Relaxed structures: ScGa2Al2N5

The Sc and Ga atoms of ScGa2Al2N5 were arranged in different patterns on the sites that they share. All patterns used one cell of 20 atoms with 6 of these sites, and the atoms and the lattice relaxed.

ScGa2Al2N5 (Cm), relaxed in PBE (VASP):
{"group": "Cm", "cell": {"a": 9.95, "b": 3.012, "c": 7.371, "beta": 119.27}, "sites": [["Al", "2a", 0.0983, 0.5, 0.8975], ["Al", "2a", 0.3959, 0, 0.0941], ["Ga", "2a", 0.0049, 0, 0.5038], ["Ga", "2a", 0.3026, 0.5, 0.7094], ["N", "2a", 0.0911, 0.5, 0.3974], ["N", "2a", 0.1994, 0, 0.8078], ["N", "2a", 0.2999, 0.5, 0.1808], ["N", "2a", 0.409, 0, 0.6143], ["N", "2a", 0.4958, 0.5, 0.9946], ["Sc", "2a", 0.2028, 0, 0.3003]]}
